Relaxed structures: ZrWC

Films of ZrWC with (11-20) faces were cut to different thicknesses. Each has the bulk's composition, and bare surfaces. The in-plane lattice was held at the bulk's, and all atoms relaxed.

The (11-20) surface of ZrWC (P3m1), 4.7 Å film, relaxed in PBE (VASP):
9
Lattice="5.0809 0 0 0 5.4464 0 0 0 16.1406" pbc="T T F"
Zr 1.209 4.471 6.436
C 4.963 2.718 6.543
W 3.874 1.046 6.835
Zr 1.383 1.798 8.07
W 3.861 3.643 8.07
C 0.071 5.32 8.07
W 3.874 1.046 9.305
C 4.963 2.718 9.597
Zr 1.209 4.471 9.704

The (11-20) surface of ZrWC (P3m1), 6.3 Å film, relaxed in PBE (VASP):
12
Lattice="5.0809 0 0 0 5.4464 0 0 0 17.7108" pbc="T T F"
Zr 1.118 4.534 6.395
C 4.931 2.679 6.526
W 3.858 1.023 6.807
Zr 1.389 1.808 8.032
W 3.923 3.623 8.11
C 0.025 5.396 8.09
W 3.923 0.899 9.601
C 0.025 2.673 9.621
Zr 1.389 4.531 9.679
W 3.858 3.746 10.903
C 4.931 5.402 11.185
Zr 1.118 1.811 11.316

The (11-20) surface of ZrWC (P3m1), 7.9 Å film, relaxed in PBE (VASP):
15
Lattice="5.0809 0 0 0 5.4464 0 0 0 19.2811" pbc="T T F"
Zr 1.102 4.521 6.395
C 4.907 2.687 6.557
W 3.854 1.006 6.798
Zr 1.405 1.8 8.009
W 3.885 3.637 8.098
C 0 5.402 8.077
W 3.924 0.924 9.641
C 5.067 2.722 9.641
Zr 1.35 4.541 9.641
W 3.885 3.637 11.183
C 0 5.402 11.204
Zr 1.405 1.8 11.272
W 3.854 1.006 12.483
C 4.907 2.687 12.724
Zr 1.102 4.521 12.887
